Computed properties of KNaTa2O6 (R3)

This crystal was modelled from LiNbO3 (R-3) by replacing Nb by Ta, then replacing Li by Na, then replacing 50% of the Na by K in an ordered pattern.

Method
We optimised the atoms and lattice with plane-wave r2SCAN in VASP, keeping the symmetry. We then ran the hybrid HSE06@PBE (GPAW) on the result. For comparison we relaxed it with PBE (Quantum ESPRESSO).

Computing times, on virtual CPUs of a shared server
Method | k-points | One run
r2SCAN (VASP) | 5×5×5 | not given
r2SCAN (GPAW) | 5×5×5 | 5.3 min on 8 CPUs
PBE (Quantum ESPRESSO) | 5×5×5 | not given
rSCAN (Quantum ESPRESSO) | 5×5×5 | not given
HSE06@PBE (GPAW) | 3×3×3 | 2.8 min on 4 CPUs
One run is the wall time to compute the 10-atom cell from scratch, at fixed geometry with those k-points, plus any analysis of its bands, orbitals and charges, which differs between methods.

In r2SCAN, the conduction edge lies off the points of symmetry and was only roughly located, which at times puts the electron mass 10% or more off.

Structure
The crystal is trigonal (R3). Its primitive cell in JSON:
{"lattice_angstrom": [[0.0, 3.122, -5.5457], [2.7037, -1.561, -5.5457], [-2.7037, -1.561, -5.5457]], "species": ["K", "Na", "O", "O", "O", "O", "O", "O", "Ta", "Ta"], "fractional": [[0.3643, 0.3643, 0.3643], [0.6421, 0.6421, 0.6421], [0.1838, 0.5601, 0.9579], [0.5601, 0.9579, 0.1838], [0.9579, 0.1838, 0.5601], [0.8566, 0.4405, 0.9934], [0.4405, 0.9934, 0.8566], [0.9934, 0.8566, 0.4405], [0.1559, 0.1559, 0.1559], [0.8455, 0.8455, 0.8455]]}

Stability
At 0 K, the machine-learned potential MACE-MPA-0+D3(BJ) finds no imaginary vibration in a supercell of 80 atoms. Its r2SCAN energy of mixing from NaTaO3 and KTaO3 in the R-3 structure is +18 meV/atom.

Properties
Method | Band gap (eV) | Formation energy (eV/atom) | Volume per atom (Å³) | Harmonic-mean electron mass (m_e)
r2SCAN | 4.96 | −2.882 | 14.04 | 3.123
HSE06@PBE | 6.39 | n/a | n/a | n/a
PBE | 4.51 | −2.630 | 14.56 | 2.928

In r2SCAN the gap is indirect; the valence edge is mainly O p; the conduction edge is mainly Ta d.